Crystal record: B4PAsSb2 (P3m1)

B4PAsSb2 was derived from Ga4PAsSb2 (P3m1; itself made from GaSb by substitution) by replacing Ga by B.

PBEsol: plane-wave DFT (VASP), gave the structure
HSE06: hybrid DFT (PySCF), at the PBEsol geometry
PET-MAD-S 1.6: machine-learned potential, relaxed for itself

Computing times, on virtual CPUs of a shared server
Method | k-points | One run
PBEsol (VASP) | 8×8×2 | not given
r2SCAN (VASP) | 8×8×2 | not given
HSE06 (PySCF) | 4×4×1 | 18 min on 1 CPU
PET-MAD-S 1.6 | n/a | under 1 s on 1 CPU
One run is the wall time to compute the 8-atom cell from scratch, at fixed geometry with those k-points, plus any analysis of its bands, orbitals and charges, which differs between methods.

The formation energy's elemental references include orthorhombic P. The hardness isn't simulated, but is estimated as 0.151 times the shear modulus, by Teter's empirical rule. In tests on known covalent crystals, that was typically within 20% of the measured hardness, and at times 50% off. It leaves out the hardening of real samples by alloying, dopants and other defects.

The crystal is trigonal (P3m1). Its primitive cell in extended XYZ format, in Å:
8
Lattice="3.4861 0 0 -1.7431 3.0191 0 0 0 11.5638" pbc="T T T"
P 1.743 1.006 10.881
B 1.743 1.006 2.702
B 0 2.013 11.498
B 1.743 1.006 8.931
B 0 2.013 5.824
As 0 2.013 2.034
Sb 1.743 1.006 4.986
Sb 0 2.013 8.069

Property | Method and value
Band gap (eV) | PBEsol gives 0.17, HSE06 gives 0.93
Formation energy (eV/atom) | PBEsol gives 0.198, PET-MAD-S 1.6 gives 0.130
Volume per atom (Å³) | PBEsol gives 15.21, PET-MAD-S 1.6 gives 15.36
Bulk modulus (GPa) | PBEsol gives 125, PET-MAD-S 1.6 gives 128
Vickers hardness estimate (GPa) | PBEsol gives 15.9, PET-MAD-S 1.6 gives 15.3
Shear modulus (GPa) | PBEsol gives 105, PET-MAD-S 1.6 gives 102

At 0 K, PBEsol finds no imaginary vibration at the zone centre. In PBEsol it is unstable against its elements.